Relaxed structures: MgTi5Ni6

In MgTi5Ni6, one Ti atom in 10 (site 2 of 3) was replaced by Sc, Hf or Ta. All runs used one cell of 24 atoms, in which the atoms and the lattice relaxed.

MgTi5Ni6 (C2/m), relaxed in HISS:
{"group": "C2/m", "cell": {"a": 7.399, "b": 12.59, "c": 4.2, "beta": 124.59}, "sites": [["Mg", "2a", 0, 0, 0], ["Ni", "4i", 0.213, 0.5, 0.213], ["Ni", "8j", 0.2241, 0.3177, 0.7239], ["Ti", "2d", 0, 0.5, 0.5], ["Ti", "4g", 0, 0.3306, 0], ["Ti", "4h", 0, 0.16, 0.5]]}

Sc substituting for Ti (site 2 of 3) in MgTi5Ni6 (C2/m), 1 in 10, relaxed in r2SCAN:
24
Lattice="-2.1142 3.0243 6.3971 2.1142 -3.0243 6.3971 4.2657 6.0748 0" pbc="T T T"
Mg 0 0 0.004
Ti 2.133 3.037 2.103
Ni 0.027 1.702 2.212
Ni 4.239 4.373 2.212
Ni 2.241 1.529 4.041
Ni 2.024 4.546 4.041
Sc 0 0 4.254
Ti 0.019 3.017 4.363
Ti 4.247 3.057 4.363
Ti 2.109 0.023 6.393
Ni 4.273 1.337 6.358
Mg 2.133 3.037 6.402
Ni -0.007 4.738 6.358
Ti 2.157 6.052 6.393
Ni -0.002 1.353 6.596
Ni 4.268 4.721 6.596
Ti 0.018 3.047 8.442
Ti 4.247 3.028 8.442
Ti 0 0 8.608
Ni 2.117 1.413 8.672
Ni 2.148 4.661 8.672
Ni 0.146 1.593 10.497
Ni 4.119 4.482 10.497
Ti 2.133 3.037 10.62

Sc substituting for Ti (site 2 of 3) in MgTi5Ni6 (C2/m), 1 in 10, relaxed in PBEsol:
24
Lattice="-2.1085 3.0063 6.3558 2.1085 -3.0063 6.3558 4.2438 6.0315 0" pbc="T T T"
Mg 0 0 0.006
Ti 2.122 3.016 2.09
Ni 0.018 1.691 2.198
Ni 4.226 4.341 2.198
Ni 2.231 1.512 4.028
Ni 2.013 4.52 4.028
Sc 0 0 4.224
Ti 0.015 2.994 4.338
Ti 4.229 3.037 4.338
Ti 2.104 0.023 6.35
Ni 4.254 1.328 6.314
Ni -0.01 4.703 6.314
Ti 2.14 6.008 6.35
Mg 2.122 3.016 6.367
Ni -0.006 1.349 6.528
Ni 4.25 4.683 6.528
Ti 0.012 3.027 8.389
Ti 4.232 3.004 8.389
Ti 0 0 8.541
Ni 2.106 1.401 8.624
Ni 2.138 4.631 8.624
Ni 0.135 1.577 10.433
Ni 4.109 4.455 10.433
Ti 2.122 3.016 10.549

Sc substituting for Ti (site 2 of 3) in MgTi5Ni6 (C2/m), 1 in 10, relaxed in HSE06:
24
Lattice="-2.0996 3.0272 6.418 2.0996 -3.0272 6.418 4.2661 6.1016 0" pbc="T T T"
Ti 2.133 3.051 2.09
Ni 0.04 1.714 2.237
Ni 4.226 4.387 2.237
Ni 2.234 1.547 4.011
Ni 2.032 4.555 4.011
Sc 0 0 4.291
Ti 0.034 3.048 4.337
Ti 4.233 3.054 4.337
Ti 2.097 0.019 6.433
Ni 4.266 1.333 6.371
Mg 2.133 3.051 6.412
Ni 0 4.769 6.371
Ti 2.169 6.083 6.433
Ni 0.007 1.345 6.686
Ni 4.259 4.757 6.686
Ti 4.233 3.044 8.483
Ti 0.033 3.058 8.483
Ti 0 0 8.656
Ni 2.113 1.402 8.689
Ni 2.153 4.7 8.689
Ni 0.165 1.64 10.507
Ni 4.101 4.461 10.507
Ti 2.133 3.051 10.658
Mg 0 0 12.831

Hf substituting for Ti (site 2 of 3) in MgTi5Ni6 (C2/m), 1 in 10, relaxed in r2SCAN:
24
Lattice="-2.119 3.0377 6.3952 2.119 -3.0377 6.3952 4.2647 6.0942 0" pbc="T T T"
Mg 0 0 -0.001
Ti 2.132 3.047 2.119
Ni 0.007 1.702 2.258
Ni 4.258 4.392 2.258
Ni 2.218 1.482 4.02
Ni 2.046 4.612 4.02
Hf 0 0 4.262
Ti 4.252 3.034 4.368
Ti 0.013 3.06 4.368
Ti 2.126 0.019 6.408
Ni 4.272 1.33 6.364
Mg 2.132 3.047 6.383
Ni -0.008 4.764 6.364
Ti 2.138 6.076 6.408
Ni -0.004 1.33 6.573
Ni 4.269 4.765 6.573
Ti 4.239 3.034 8.411
Ti 0.026 3.06 8.411
Ti 0 0 8.614
Ni 2.112 1.41 8.675
Ni 2.153 4.684 8.675
Ni 0.115 1.647 10.47
Ni 4.15 4.448 10.47
Ti 2.132 3.047 10.616

Hf substituting for Ti (site 2 of 3) in MgTi5Ni6 (C2/m), 1 in 10, relaxed in PBEsol:
24
Lattice="-2.1128 3.0132 6.3631 2.1128 -3.0132 6.3631 4.2459 6.0407 0" pbc="T T T"
Mg 0 0 0.001
Ti 2.123 3.02 2.102
Ni 0.003 1.687 2.238
Ni 4.243 4.354 2.238
Ni 2.214 1.476 4.012
Ni 2.032 4.565 4.012
Hf 0 0 4.244
Ti 0.01 3.028 4.347
Ti 4.236 3.013 4.347
Ni 4.254 1.327 6.33
Ni -0.008 4.714 6.33
Ti 2.12 0.019 6.374
Mg 2.123 3.02 6.357
Ti 2.126 6.022 6.374
Ni -0.005 1.332 6.527
Ni 4.251 4.708 6.527
Ti 0.019 3.035 8.376
Ti 4.226 3.006 8.376
Ti 0 0 8.561
Ni 2.103 1.402 8.632
Ni 2.143 4.638 8.632
Ni 0.114 1.616 10.424
Ni 4.132 4.424 10.424
Ti 2.123 3.02 10.565

Hf substituting for Ti (site 2 of 3) in MgTi5Ni6 (C2/m), 1 in 10, relaxed in HSE06:
24
Lattice="-2.1091 3.046 6.4038 2.1091 -3.046 6.4038 4.2626 6.1232 0" pbc="T T T"
Ti 2.131 3.062 2.113
Ni 0.021 1.721 2.276
Ni 4.242 4.402 2.276
Ni 2.214 1.484 3.989
Ni 2.048 4.639 3.989
Hf 0 0 4.285
Ti 4.24 3.031 4.335
Ti 0.023 3.092 4.335
Ti 2.118 0.017 6.432
Ni 4.272 1.326 6.37
Mg 2.131 3.062 6.379
Ni -0.01 4.798 6.37
Ti 2.145 6.106 6.432
Ni 0.003 1.318 6.636
Ni 4.26 4.805 6.636
Ti 0.039 3.073 8.435
Ti 4.224 3.051 8.435
Ti 0 0 8.644
Ni 2.109 1.4 8.68
Ni 2.153 4.723 8.68
Ni 0.131 1.692 10.465
Ni 4.132 4.431 10.465
Ti 2.131 3.062 10.638
Mg 0 0 12.8

Ta substituting for Ti (site 2 of 3) in MgTi5Ni6 (C2/m), 1 in 10, relaxed in r2SCAN:
24
Lattice="-2.1197 3.0454 6.3561 2.1197 -3.0454 6.3561 4.2413 6.0922 0" pbc="T T T"
Ti 2.121 3.046 2.157
Ni -0.006 1.664 2.318
Ni 4.247 4.428 2.318
Ni 2.157 1.384 4.016
Ni 2.084 4.709 4.016
Ta 0 0 4.233
Ti 4.245 3.024 4.356
Ti -0.004 3.068 4.356
Mg 2.121 3.046 6.335
Ti 2.133 -0.01 6.368
Ni 0.015 1.306 6.427
Ni 4.228 1.313 6.354
Ni 0.013 4.779 6.354
Ni 4.226 4.787 6.427
Ti 2.108 6.102 6.368
Ti 4.228 3.036 8.339
Ti 0.013 3.056 8.339
Ti 0 0 8.539
Ni 2.115 1.389 8.633
Ni 2.127 4.703 8.633
Ni 0.037 1.684 10.376
Ni 4.204 4.408 10.376
Ti 2.121 3.046 10.553
Mg 0 0 12.708

Ta substituting for Ti (site 2 of 3) in MgTi5Ni6 (C2/m), 1 in 10, relaxed in PBEsol:
24
Lattice="-2.1111 3.013 6.3383 2.1111 -3.013 6.3383 4.2248 6.0278 0" pbc="T T T"
Ti 2.112 3.014 2.125
Ni -0.01 1.637 2.291
Ni 4.235 4.391 2.291
Ni 2.159 1.401 4.002
Ni 2.065 4.627 4.002
Ta 0 0 4.24
Ti 0.002 3.023 4.341
Ti 4.222 3.005 4.341
Ti 2.121 -0.003 6.347
Ni 4.219 1.315 6.323
Mg 2.112 3.014 6.329
Ni 0.006 4.712 6.323
Ti 2.103 6.031 6.347
Ni 0.008 1.309 6.435
Ni 4.216 4.718 6.435
Ti 0.006 3.028 8.328
Ti 4.219 3 8.328
Ti 0 0 8.515
Ni 2.102 1.382 8.604
Ni 2.123 4.646 8.604
Ni 0.049 1.65 10.357
Ni 4.176 4.377 10.357
Ti 2.112 3.014 10.526
Mg 0 0 12.668

Ta substituting for Ti (site 2 of 3) in MgTi5Ni6 (C2/m), 1 in 10, relaxed in HSE06:
24
Lattice="-2.1151 3.0545 6.3564 2.1151 -3.0545 6.3564 4.2328 6.1108 0" pbc="T T T"
Ti 2.116 3.055 2.161
Ni -0.001 1.679 2.341
Ni 4.233 4.432 2.341
Ni 2.16 1.365 3.997
Ni 2.073 4.746 3.997
Ta 0 0 4.247
Ti 4.24 3.023 4.327
Ti -0.007 3.088 4.327
Mg 2.116 3.055 6.325
Ti 2.129 -0.023 6.37
Ni 4.196 1.3 6.362
Ni 0.036 4.811 6.362
Ti 2.104 6.134 6.37
Ni 0.033 1.293 6.45
Ni 4.199 4.818 6.45
Ti 4.218 3.045 8.357
Ti 0.015 3.066 8.357
Ti 0 0 8.541
Ni 2.117 1.38 8.629
Ni 2.115 4.73 8.629
Ni 0.043 1.711 10.35
Ni 4.19 4.4 10.35
Ti 2.116 3.055 10.564
Mg 0 0 12.705

Ta substituting for Ti (site 2 of 3) in MgTi5Ni6 (C2/m), 1 in 10, relaxed in HISS:
24
Lattice="-2.1055 3.0563 6.3203 2.1055 -3.0563 6.3203 4.2137 6.1146 0" pbc="T T T"
Ti 2.107 3.057 2.16
Ni 0.001 1.686 2.327
Ni 4.212 4.429 2.327
Ni 2.151 1.353 3.977
Ni 2.063 4.761 3.977
Ta 0 0 4.224
Ti 4.223 3.023 4.291
Ti -0.009 3.092 4.291
Ti 2.12 -0.036 6.333
Ni 4.151 1.296 6.341
Mg 2.107 3.057 6.283
Ni 0.062 4.818 6.341
Ti 2.093 6.15 6.333
Ni 0.047 1.291 6.43
Ni 4.167 4.824 6.43
Ti 4.198 3.045 8.313
Ti 0.016 3.069 8.313
Ti 0 0 8.498
Ni 2.113 1.37 8.561
Ni 2.101 4.744 8.561
Ni 0.043 1.725 10.278
Ni 4.171 4.39 10.278
Ti 2.107 3.057 10.507
Mg 0 0 12.631
